Crystal record: Sn3Ge3Si4 (R3m)

The starting structure is that of Si (Fd-3m), with 3/10 of the Si replaced by Sn and 3/10 of the Si replaced by Ge in one ordered arrangement.

PBEsol: plane-wave DFT (VASP), gave the structure
PET-OMAD-S: machine-learned potential, relaxed for itself

Computing times, on virtual CPUs of a shared server
Method | k-points | One run
PBEsol (VASP) | 9×9×9 | 3.2 min on 8 CPUs
r2SCAN (VASP) | 9×9×9 | 3.1 min on 8 CPUs
PET-OMAD-S | n/a | under 1 s on 1 CPU
One run is the wall time to compute the 10-atom cell from scratch, at fixed geometry with those k-points, plus any analysis of its bands, orbitals and charges, which differs between methods.

The density of states is a broadened average over interpolated bands, and can be 20% or more from the value at the Fermi level itself.

The crystal is trigonal (R3m). Its primitive cell in POSCAR format:
Sn3Ge3Si4
1.0
-4.129 0 0
2.0645 -3.5758 0
2.0645 1.1919 16.8784
Si Ge Sn
4 3 3
Direct
0.8998 0.9499 0.8496
0.8074 0.9037 0.7111
0.4997 0.7499 0.2496
0.1931 0.0966 0.2897
0.2878 0.1439 0.4316
0.7072 0.3536 0.0608
0.4045 0.7023 0.1068
0.6028 0.3014 0.9043
0.1043 0.5522 0.6565
0.9933 0.4967 0.49

At 0 K, PET-OMAD-S finds no imaginary vibration in a supercell of 40 atoms. In PBEsol it is unstable against its elements.

Property | PBEsol | PET-OMAD-S
Formation energy (eV/atom) | 0.096 | 0.094
Bulk modulus (GPa) | n/a | 61
Density of states within 0.4 eV of E_F (states/eV per atom) | 0.08 | n/a